PtZnO2 (R-3m)

This crystal was modelled from PdCoO2 (R-3m) by replacing Co by Zn, then replacing Pd by Pt.

How was it computed?
The geometry is from r2SCAN (VASP, 520 eV cutoff) under symmetry constraints. Single-point runs followed with RPA@r2SCAN (VASP). Values from PBEsol (VASP) and the machine-learned potential MACE-MPA-0 follow a separate relaxation.

Computing times, on virtual CPUs of a shared Intel Xeon server
Method | k-points | One run
r2SCAN (VASP) | 15×15×15 | 1.9 min on 6 CPUs
PBEsol (VASP) | 15×15×15 | 97 s on 1 CPU
MS-B86bl (VASP) | 15×15×15 | 5.6 min on 2 CPUs
RPA@r2SCAN (VASP) | n/a | 66 min on 8 CPUs
MACE-MPA-0 | n/a | under 1 s on 1 CPU
One run is the wall time to compute the 4-atom cell from scratch, at fixed geometry with those k-points, plus any analysis of its bands, orbitals and charges, which differs between methods. The RPA's time for a cell covers about twenty starts of its program, on the primitive cell and several k-meshes, which count as one run.

The RPA's numerical error is about 5 meV per atom in a crystal with a clear gap and 15 in one without, or at times three times that, so it doesn't resolve smaller differences. The density of states is a broadened average over interpolated bands, and can be 20% or more from the value at the Fermi level itself. The k-mesh alone can make changes of about 3% in the density of states, so its trend here is hardly resolved.

Where are the atoms?
The crystal is trigonal, R-3m (No. 166, hexagonal axes), with a = 2.935 Å, c = 18.367 Å. Its sites are O 6c (0, 0, 0.3944); Zn 3a (0, 0, 0); Pt 3b (0, 0, 1/2).

What is known of its stability?
At 0 K, MACE-MPA-0 finds no imaginary vibration in a supercell of 16 atoms.

What does the calculation predict?
Property | Method and value
Formation energy (eV/atom) | r2SCAN gives −0.944, PBEsol gives −0.844, RPA@r2SCAN gives −0.832, MACE-MPA-0 gives −0.943
Volume per atom (Å³) | r2SCAN gives 11.42, PBEsol gives 11.28, MACE-MPA-0 gives 11.88
Bulk modulus (GPa) | MACE-MPA-0 gives 127
Density of states within 0.4 eV of E_F (states/eV per atom) | r2SCAN gives 0.61, PBEsol gives 0.62

It has no band gap in r2SCAN, and the states at the Fermi level are mainly Pt d and O p.